Computed properties of WOsP4 (Cm)

This crystal was derived from WMoP4 (Cm; itself made from MoP2 by substitution) by replacing Mo by Re, then replacing Re by Os.

The geometry is from PBE (VASP, 500 eV cutoff) under symmetry constraints.

Computing times, on virtual CPUs of a shared server
Method | k-points | One run
PBE (VASP) | 12×12×8 | not given
r2SCAN (GPAW) | 12×12×8 | 12 min on 8 CPUs
One run is the wall time to compute the 6-atom cell from scratch, at fixed geometry with those k-points, plus any analysis of its bands, orbitals and charges, which differs between methods.

A machine-learned potential finds that this structure, once disturbed, distorts and gains at least 13 meV per atom. The density of states is a broadened average over interpolated bands, and can be 20% or more from the value at the Fermi level itself. The formation energy's elemental references include orthorhombic P.

data_WOsP4
_symmetry_space_group_name_H-M 'Cm'
_symmetry_Int_Tables_number 8
_cell_length_a 10.846
_cell_length_b 3.389
_cell_length_c 4.819
_cell_angle_alpha 90
_cell_angle_beta 90.02
_cell_angle_gamma 90
loop_
_atom_site_label
_atom_site_fract_x
_atom_site_fract_y
_atom_site_fract_z
P1 0.4328 0 0.623
P2 0.5699 0 0.1403
P3 0.6985 0 0.7887
P4 0.2968 0 0.2949
Os1 0.0951 0 0.5028
W1 0.9069 0 0.0003

Formation energy (eV/atom): PBE gives −0.238
Volume per atom (Å³): PBE gives 14.76
Density of states at E_F (states/eV per atom): PBE gives 0.16

It has no band gap in PBE, and the states at the Fermi level are mainly W d, Os d and P p. The machine-learned potential MACE-MPA-0 has no result, as it relaxes the crystal to another structure.